Magnetic moments of NdCo4P12 (Im-3)

The starting structure is Materials Project mp-1188626.

Method
VASP relaxed the atoms and the lattice in PBE, with PBE PAW potentials (P, Co, Nd_3), a 520 eV cutoff, Gaussian smearing of 0.1 eV and 5×5×5 k-points along the computed cell's own vectors. The spins are collinear and spin–orbit coupling is left out, so no moment has an orbital part. An atom's moment is the part within a sphere round it, so the atoms' moments needn't add up to the cell's.

Computing times, on virtual CPUs of a shared Intel Xeon server
Method | k-points | Work | Runs | Total CPU time
PBE (VASP) | 5×5×5 | 1 cell of 17 atoms, relaxed | 4 | 45 min
A total includes any relaxation, mostly from another method's geometry, and further runs for band edges, spin states, other properties or references, whose cells and meshes can differ.

The 4f electrons of Nd are frozen in the core, as in Nd³⁺, so no computed moment includes theirs. By Hund's rules the free ion has 3.27 μB, from spin and orbit together, and a crystal's field can lower that. The PBE formation energy is against the pure elements, each relaxed by the same method, and has no fitted corrections. In a test on known compounds, such values lay typically 0.05 eV per atom from measured enthalpies, and over 0.18 in one case of ten. It doesn't show whether the crystal is stable against other compounds.

Structure
The crystal is cubic, Im-3 (No. 204), with a = 7.816 Å. These and the sites are of the conventional cell, and the computed one has 17 atoms.

Element | Site | Position | Spin moment in PBE, without the 4f electrons of Nd (μB)
P | 24g | 0, 0.3541, 0.1489 | 0.00
Co | 8c | 1/4, 1/4, 1/4 | 0.00
Nd | 2a | 0, 0, 0 | 0.00

Results
Property | Method and value
Net spin moment of the 17-atom cell, without the 4f electrons of Nd | PBE gives 0.00 μB
Formation energy | PBE gives −0.558 eV/atom
Volume | PBE gives 14.04 Å³ per atom

In PBE the state given has no atom with a moment of 0.1 μB or more, and no gap or one of under 0.1 eV. Its spins started with sizes of 2.5 μB on Co. The crystal was first relaxed from a start with parallel spins, and two other patterns of signs were then tried at that geometry. Both ended with much the same moments as the first. An order that wasn't tried may lie lower. The relaxation kept the symmetry of the atoms and their starting spins. Any distortions of under 0.02 Å were then averaged out.